Relaxed structures: TiAl2

In TiAl2, one Ti atom in 12 was replaced by Sc, Mo or Ta. All runs used one cell of 36 atoms, in which the atoms and the lattice relaxed.

Sc substituting for Ti in TiAl2 (Cmmm), 1 in 12, relaxed in PBE:
{"group": "Amm2", "cell": {"a": 8.027, "b": 11.86, "c": 12.203}, "sites": [["Al", "2a", 0, 0, 0.1664], ["Al", "2b", 0.5, 0, 0.1666], ["Al", "4c", 0.2497, 0, 0.3397], ["Al", "4c", 0.2525, 0, 0.6646], ["Al", "4c", 0.2536, 0, 0.9957], ["Al", "4d", 0, 0.1685, 0.6646], ["Al", "4e", 0.5, 0.1668, 0.6665], ["Al", "8f", 0.2504, 0.1665, 0.1669], ["Al", "8f", 0.2506, 0.1661, 0.4936], ["Al", "8f", 0.2539, 0.169, 0.8397], ["Sc", "2a", 0, 0, 0.8248], ["Ti", "2a", 0, 0, 0.5117], ["Ti", "2b", 0.5, 0, 0.5098], ["Ti", "2b", 0.5, 0, 0.8222], ["Ti", "4d", 0, 0.1675, 0.3226], ["Ti", "4d", 0, 0.1676, 0.0116], ["Ti", "4e", 0.5, 0.1654, 0.3225], ["Ti", "4e", 0.5, 0.1677, 0.0112]]}

Mo substituting for Ti in TiAl2 (Cmmm), 1 in 12, relaxed in PBE:
{"group": "Amm2", "cell": {"a": 7.969, "b": 11.79, "c": 12.171}, "sites": [["Al", "2a", 0, 0, 0.1676], ["Al", "2b", 0.5, 0, 0.1671], ["Al", "4c", 0.2478, 0, 0.9932], ["Al", "4c", 0.2495, 0, 0.3397], ["Al", "4c", 0.2502, 0, 0.6667], ["Al", "4d", 0, 0.1665, 0.6664], ["Al", "4e", 0.5, 0.1669, 0.6667], ["Al", "8f", 0.2488, 0.1653, 0.8402], ["Al", "8f", 0.2496, 0.1674, 0.4939], ["Al", "8f", 0.2498, 0.1669, 0.1668], ["Mo", "2a", 0, 0, 0.8166], ["Ti", "2a", 0, 0, 0.511], ["Ti", "2b", 0.5, 0, 0.5106], ["Ti", "2b", 0.5, 0, 0.8227], ["Ti", "4d", 0, 0.1663, 0.0116], ["Ti", "4d", 0, 0.1674, 0.3226], ["Ti", "4e", 0.5, 0.1654, 0.0107], ["Ti", "4e", 0.5, 0.1671, 0.3228]]}

Ta substituting for Ti in TiAl2 (Cmmm), 1 in 12, relaxed in PBE:
{"group": "Amm2", "cell": {"a": 7.999, "b": 11.804, "c": 12.185}, "sites": [["Al", "2a", 0, 0, 0.1676], ["Al", "2b", 0.5, 0, 0.1672], ["Al", "4c", 0.2496, 0, 0.3398], ["Al", "4c", 0.2511, 0, 0.6657], ["Al", "4c", 0.2513, 0, 0.9942], ["Al", "4d", 0, 0.1673, 0.6655], ["Al", "4e", 0.5, 0.1669, 0.6665], ["Al", "8f", 0.2499, 0.167, 0.4937], ["Al", "8f", 0.25, 0.1666, 0.1667], ["Al", "8f", 0.2514, 0.1669, 0.84], ["Ta", "2a", 0, 0, 0.8225], ["Ti", "2a", 0, 0, 0.5106], ["Ti", "2b", 0.5, 0, 0.5109], ["Ti", "2b", 0.5, 0, 0.8223], ["Ti", "4d", 0, 0.1656, 0.0107], ["Ti", "4d", 0, 0.1671, 0.3224], ["Ti", "4e", 0.5, 0.1663, 0.0112], ["Ti", "4e", 0.5, "1/6", 0.3225]]}
